Crystal record: Ba3FeNiO6 (R-3c)

The starting structure is that of Sr3InNiO6 (R-3c), with In replaced by Fe, and Sr replaced by Ba.

Method
VASP relaxed the atoms and the lattice in PBE+U, with PBE PAW potentials (O, Fe_pv, Ni_pv, Ba_sv_GW), a 520 eV cutoff, Gaussian smearing of 0.05 eV, U = 5.3 eV on Fe d, U = 6.2 eV on Ni d and 3×3×3 k-points along the computed cell's own vectors. r2SCAN was run once at that geometry, with no U, from the same starting spins. The spins are collinear and spin–orbit coupling is left out, so no moment has an orbital part. An atom's moment is the part within a sphere round it, so the atoms' moments needn't add up to the cell's. In a test, such moments on V to Ni lay typically 0.2 to 0.4 μB from measured ordered moments. In a test, a search of spin orders like the one below ended with antiparallel spins for three in four known antiferromagnets, and with parallel ones for seven in eight ferromagnets.

Computing times, on virtual CPUs of a shared server
Method | k-points | Work | Runs | Total CPU time
PBE+U (VASP) | 3×3×3 | 1 cell of 22 atoms, relaxed | 14 | 6 h
r2SCAN (VASP) | 3×3×3 | 1 cell of 22 atoms, fixed geometry | 1 | 46 min
A total includes any relaxation, mostly from another method's geometry, and further runs for band edges, spin states, other properties or references, whose cells and meshes can differ.

A machine-learned potential finds that the relaxed structure, once disturbed, distorts and gains about 12 meV per atom or more. In a metal, r2SCAN tends to overstate moments. The PBE+U formation energy is against the pure elements, each relaxed by the same method but with no U on Fe or Ni. It includes the fitted corrections of Wang et al. (2021) that the Materials Project uses: −0.687 eV for each O, −2.256 eV for each Fe and −2.541 eV for each Ni. In a test on known compounds, such values lay typically 0.05 eV per atom from measured enthalpies, and over 0.18 in one case of ten. It doesn't show whether the crystal is stable against other compounds.

Structure
The crystal is trigonal (R-3c). Its 22-atom cell in POSCAR format:
Ba3FeNiO6
1.0
5.1018 2.9455 3.6839
-5.1018 2.9455 3.6839
0 -5.8911 3.6839
O Fe Ni Ba
12 2 2 6
Direct
0.0201 0.7163 0.8996
0.7163 0.8996 0.0201
0.8996 0.0201 0.7163
0.5201 0.3996 0.2163
0.3996 0.2163 0.5201
0.2163 0.5201 0.3996
0.9799 0.2837 0.1004
0.2837 0.1004 0.9799
0.1004 0.9799 0.2837
0.4799 0.6004 0.7837
0.6004 0.7837 0.4799
0.7837 0.4799 0.6004
0.75 0.75 0.75
0.25 0.25 0.25
0 0 0
0.5 0.5 0.5
0.1207 0.3793 0.75
0.3793 0.75 0.1207
0.75 0.1207 0.3793
0.6207 0.25 0.8793
0.25 0.8793 0.6207
0.8793 0.6207 0.25

Spin moments in μB, in the same order of atoms:
PBE+U: 0.16 0.16 0.16 0.16 0.16 0.16 0.16 0.16 0.16 0.16 0.16 0.16 4.23 4.23 −1.49 −1.49 0.01 0.01 0.01 0.01 0.01 0.01
r2SCAN: 0.13 0.13 0.13 0.13 0.13 0.13 0.13 0.13 0.13 0.13 0.13 0.13 4.05 4.05 −1.04 −1.04 0.00 0.00 0.00 0.00 0.00 0.00

Results
Property | Method and value
Net spin moment of the 22-atom cell | PBE+U gives 8.00 μB, r2SCAN gives 8.00 μB
Formation energy | PBE+U gives −2.269 eV/atom
Volume | PBE+U gives 15.10 Å³ per atom

In PBE+U the state given has antiparallel spins that don't cancel, and no gap or one of under 0.1 eV. Its spins started with sizes of 5 μB on Fe and 3 μB on Ni. The crystal was first relaxed from a start with parallel spins, and two other patterns of signs were then tried at that geometry. The lower lay 20 meV per atom of Fe or Ni below the first state, so it was relaxed in its turn and is the one given. The first had parallel spins, with a net moment of 12.00 μB for this cell. An order that wasn't tried may lie lower. The relaxation kept the symmetry of the atoms and their starting spins. Any distortions of under 0.02 Å were then averaged out.